Relaxed structures: TiCu2Al

In TiCu2Al, one Cu atom in 16 was replaced by Na, Zr or Hf. All runs used one cell of 32 atoms, in which the atoms and the lattice relaxed.

TiCu2Al (Fm-3m), relaxed in r2SCAN+D3(BJ)-ATM+SOC:
{"group": "Fm-3m", "cell": {"a": 5.957}, "sites": [["Al", "4b", 0, 0, 0.5], ["Cu", "8c", 0.25, 0.25, 0.25], ["Ti", "4a", 0, 0, 0]]}

TiCu2Al (Fm-3m), relaxed in HSE03:
{"group": "Fm-3m", "cell": {"a": 6.01}, "sites": [["Al", "4b", 0, 0, 0.5], ["Cu", "8c", 0.25, 0.25, 0.25], ["Ti", "4a", 0, 0, 0]]}

Na substituting for Cu in TiCu2Al (Fm-3m), 1 in 16, relaxed in r2SCAN:
{"group": "F-43m", "cell": {"a": 12.04}, "sites": [["Al", "16e", 0.1241, 0.1241, 0.3759], ["Al", "16e", 0.1296, 0.1296, 0.8704], ["Cu", "4b", 0, 0, 0.5], ["Cu", "4c", 0.25, 0.25, 0.25], ["Cu", "4d", 0.25, 0.25, 0.75], ["Cu", "24f", 0, 0, 0.2461], ["Cu", "24g", 0.0015, 0.25, 0.75], ["Na", "4a", 0, 0, 0], ["Ti", "16e", 0.1235, 0.1235, 0.6235], ["Ti", "16e", 0.1293, 0.1293, 0.1293]]}

Na substituting for Cu in TiCu2Al (Fm-3m), 1 in 16, relaxed in PBEsol:
{"group": "F-43m", "cell": {"a": 11.993}, "sites": [["Al", "16e", 0.1241, 0.1241, 0.3759], ["Al", "16e", 0.1295, 0.1295, 0.8705], ["Cu", "4b", 0, 0, 0.5], ["Cu", "4c", 0.25, 0.25, 0.25], ["Cu", "4d", 0.25, 0.25, 0.75], ["Cu", "24f", 0, 0, 0.2464], ["Cu", "24g", 0.0017, 0.25, 0.75], ["Na", "4a", 0, 0, 0], ["Ti", "16e", 0.1235, 0.1235, 0.6235], ["Ti", "16e", 0.1294, 0.1294, 0.1294]]}

Na substituting for Cu in TiCu2Al (Fm-3m), 1 in 16, relaxed in r2SCAN+D3(BJ)-ATM+SOC:
{"group": "F-43m", "cell": {"a": 11.992}, "sites": [["Al", "16e", 0.1241, 0.1241, 0.3759], ["Al", "16e", 0.1295, 0.1295, 0.8705], ["Cu", "4b", 0, 0, 0.5], ["Cu", "4c", 0.25, 0.25, 0.25], ["Cu", "4d", 0.25, 0.25, 0.75], ["Cu", "24f", 0, 0, 0.2461], ["Cu", "24g", 0.0014, 0.25, 0.75], ["Na", "4a", 0, 0, 0], ["Ti", "16e", 0.1235, 0.1235, 0.6235], ["Ti", "16e", 0.1291, 0.1291, 0.1291]]}

Na substituting for Cu in TiCu2Al (Fm-3m), 1 in 16, relaxed in HSE03:
{"group": "F-43m", "cell": {"a": 12.101}, "sites": [["Al", "16e", 0.1239, 0.1239, 0.3761], ["Al", "16e", 0.1295, 0.1295, 0.8705], ["Cu", "4b", 0, 0, 0.5], ["Cu", "4c", 0.25, 0.25, 0.25], ["Cu", "4d", 0.25, 0.25, 0.75], ["Cu", "24f", 0, 0, 0.2464], ["Cu", "24g", 0.0015, 0.25, 0.75], ["Na", "4a", 0, 0, 0], ["Ti", "16e", 0.1235, 0.1235, 0.6235], ["Ti", "16e", 0.1297, 0.1297, 0.1297]]}

Na substituting for Cu in TiCu2Al (Fm-3m), 1 in 16, relaxed in HSE06:
{"group": "F-43m", "cell": {"a": 12.09}, "sites": [["Al", "16e", 0.1239, 0.1239, 0.3761], ["Al", "16e", 0.1295, 0.1295, 0.8705], ["Cu", "4b", 0, 0, 0.5], ["Cu", "4c", 0.25, 0.25, 0.25], ["Cu", "4d", 0.25, 0.25, 0.75], ["Cu", "24f", 0, 0, 0.2465], ["Cu", "24g", 0.0015, 0.25, 0.75], ["Na", "4a", 0, 0, 0], ["Ti", "16e", 0.1235, 0.1235, 0.6236], ["Ti", "16e", 0.1297, 0.1297, 0.1297]]}

Zr substituting for Cu in TiCu2Al (Fm-3m), 1 in 16, relaxed in r2SCAN:
{"group": "F-43m", "cell": {"a": 12.092}, "sites": [["Al", "16e", 0.1238, 0.1238, 0.3762], ["Al", "16e", 0.1298, 0.1298, 0.8702], ["Cu", "4b", 0, 0, 0.5], ["Cu", "4c", 0.25, 0.25, 0.25], ["Cu", "4d", 0.25, 0.25, 0.75], ["Cu", "24f", 0, 0, 0.2467], ["Cu", "24g", 0.0018, 0.25, 0.75], ["Ti", "16e", 0.1237, 0.1237, 0.6237], ["Ti", "16e", 0.1304, 0.1304, 0.1304], ["Zr", "4a", 0, 0, 0]]}

Zr substituting for Cu in TiCu2Al (Fm-3m), 1 in 16, relaxed in PBEsol:
{"group": "F-43m", "cell": {"a": 12.037}, "sites": [["Al", "16e", 0.1239, 0.1239, 0.3761], ["Al", "16e", 0.1299, 0.1299, 0.8701], ["Cu", "4b", 0, 0, 0.5], ["Cu", "4c", 0.25, 0.25, 0.25], ["Cu", "4d", 0.25, 0.25, 0.75], ["Cu", "24f", 0, 0, 0.2466], ["Cu", "24g", 0.0016, 0.25, 0.75], ["Ti", "16e", 0.1238, 0.1238, 0.6238], ["Ti", "16e", 0.1299, 0.1299, 0.1299], ["Zr", "4a", 0, 0, 0]]}

Zr substituting for Cu in TiCu2Al (Fm-3m), 1 in 16, relaxed in r2SCAN+D3(BJ)-ATM+SOC:
{"group": "F-43m", "cell": {"a": 12.043}, "sites": [["Al", "16e", 0.1238, 0.1238, 0.3762], ["Al", "16e", 0.1298, 0.1298, 0.8702], ["Cu", "4b", 0, 0, 0.5], ["Cu", "4c", 0.25, 0.25, 0.25], ["Cu", "4d", 0.25, 0.25, 0.75], ["Cu", "24f", 0, 0, 0.2468], ["Cu", "24g", 0.0018, 0.25, 0.75], ["Ti", "16e", 0.1237, 0.1237, 0.6237], ["Ti", "16e", 0.1303, 0.1303, 0.1303], ["Zr", "4a", 0, 0, 0]]}

Zr substituting for Cu in TiCu2Al (Fm-3m), 1 in 16, relaxed in HSE03:
{"group": "F-43m", "cell": {"a": 12.157}, "sites": [["Al", "16e", 0.1237, 0.1237, 0.3763], ["Al", "16e", 0.1293, 0.1293, 0.8707], ["Cu", "4b", 0, 0, 0.5], ["Cu", "4c", 0.25, 0.25, 0.25], ["Cu", "4d", 0.25, 0.25, 0.75], ["Cu", "24f", 0, 0, 0.2468], ["Cu", "24g", 0.002, 0.25, 0.75], ["Ti", "16e", 0.1238, 0.1238, 0.6238], ["Ti", "16e", 0.1306, 0.1306, 0.1306], ["Zr", "4a", 0, 0, 0]]}

Zr substituting for Cu in TiCu2Al (Fm-3m), 1 in 16, relaxed in HSE06:
{"group": "F-43m", "cell": {"a": 12.148}, "sites": [["Al", "16e", 0.1237, 0.1237, 0.3763], ["Al", "16e", 0.1292, 0.1292, 0.8708], ["Cu", "4b", 0, 0, 0.5], ["Cu", "4c", 0.25, 0.25, 0.25], ["Cu", "4d", 0.25, 0.25, 0.75], ["Cu", "24f", 0, 0, 0.247], ["Cu", "24g", 0.002, 0.25, 0.75], ["Ti", "16e", 0.1238, 0.1238, 0.6238], ["Ti", "16e", 0.1306, 0.1306, 0.1306], ["Zr", "4a", 0, 0, 0]]}

Hf substituting for Cu in TiCu2Al (Fm-3m), 1 in 16, relaxed in r2SCAN:
{"group": "F-43m", "cell": {"a": 12.083}, "sites": [["Al", "16e", 0.1238, 0.1238, 0.3762], ["Al", "16e", 0.1296, 0.1296, 0.8704], ["Cu", "4b", 0, 0, 0.5], ["Cu", "4c", 0.25, 0.25, 0.25], ["Cu", "4d", 0.25, 0.25, 0.75], ["Cu", "24f", 0, 0, 0.2453], ["Cu", "24g", 0.002, 0.25, 0.75], ["Hf", "4a", 0, 0, 0], ["Ti", "16e", 0.1234, 0.1234, 0.6234], ["Ti", "16e", 0.1304, 0.1304, 0.1304]]}

Hf substituting for Cu in TiCu2Al (Fm-3m), 1 in 16, relaxed in PBEsol:
{"group": "F-43m", "cell": {"a": 12.03}, "sites": [["Al", "16e", 0.124, 0.124, 0.376], ["Al", "16e", 0.1297, 0.1297, 0.8703], ["Cu", "4b", 0, 0, 0.5], ["Cu", "4c", 0.25, 0.25, 0.25], ["Cu", "4d", 0.25, 0.25, 0.75], ["Cu", "24f", 0, 0, 0.2456], ["Cu", "24g", 0.0017, 0.25, 0.75], ["Hf", "4a", 0, 0, 0], ["Ti", "16e", 0.1236, 0.1236, 0.6236], ["Ti", "16e", 0.1299, 0.1299, 0.1299]]}

Hf substituting for Cu in TiCu2Al (Fm-3m), 1 in 16, relaxed in r2SCAN+D3(BJ)-ATM+SOC:
{"group": "F-43m", "cell": {"a": 12.034}, "sites": [["Al", "16e", 0.1239, 0.1239, 0.3761], ["Al", "16e", 0.1296, 0.1296, 0.8704], ["Cu", "4b", 0, 0, 0.5], ["Cu", "4c", 0.25, 0.25, 0.25], ["Cu", "4d", 0.25, 0.25, 0.75], ["Cu", "24f", 0, 0, 0.2455], ["Cu", "24g", 0.0019, 0.25, 0.75], ["Hf", "4a", 0, 0, 0], ["Ti", "16e", 0.1234, 0.1234, 0.6234], ["Ti", "16e", 0.1303, 0.1303, 0.1303]]}

Hf substituting for Cu in TiCu2Al (Fm-3m), 1 in 16, relaxed in HSE03:
{"group": "F-43m", "cell": {"a": 12.151}, "sites": [["Al", "16e", 0.1237, 0.1237, 0.3763], ["Al", "16e", 0.1292, 0.1292, 0.8708], ["Cu", "4b", 0, 0, 0.5], ["Cu", "4c", 0.25, 0.25, 0.25], ["Cu", "4d", 0.25, 0.25, 0.75], ["Cu", "24f", 0, 0, 0.2459], ["Cu", "24g", 0.0021, 0.25, 0.75], ["Hf", "4a", 0, 0, 0], ["Ti", "16e", 0.1235, 0.1235, 0.6235], ["Ti", "16e", 0.1306, 0.1306, 0.1306]]}

Hf substituting for Cu in TiCu2Al (Fm-3m), 1 in 16, relaxed in HSE06:
{"group": "F-43m", "cell": {"a": 12.142}, "sites": [["Al", "16e", 0.1237, 0.1237, 0.3763], ["Al", "16e", 0.1291, 0.1291, 0.8709], ["Cu", "4b", 0, 0, 0.5], ["Cu", "4c", 0.25, 0.25, 0.25], ["Cu", "4d", 0.25, 0.25, 0.75], ["Cu", "24f", 0, 0, 0.2461], ["Cu", "24g", 0.0022, 0.25, 0.75], ["Hf", "4a", 0, 0, 0], ["Ti", "16e", 0.1236, 0.1236, 0.6236], ["Ti", "16e", 0.1306, 0.1306, 0.1306]]}
